Relaxed structures: HfTe5

In HfTe5, every Hf atom was replaced by Zr or Sn. Each began in the structure of HfTe5, and the atoms and the lattice relaxed within its symmetry.

HfTe5 (Cmcm), relaxed in PBE+D3(BJ):
{"group": "Cmcm", "cell": {"a": 3.957, "b": 14.311, "c": 13.614}, "sites": [["Hf", "4c", 0, 0.3148, 0.25], ["Te", "4c", 0, 0.3403, 0.75], ["Te", "8f", 0, 0.0695, 0.6474], ["Te", "8f", 0, 0.2073, 0.0653]]}
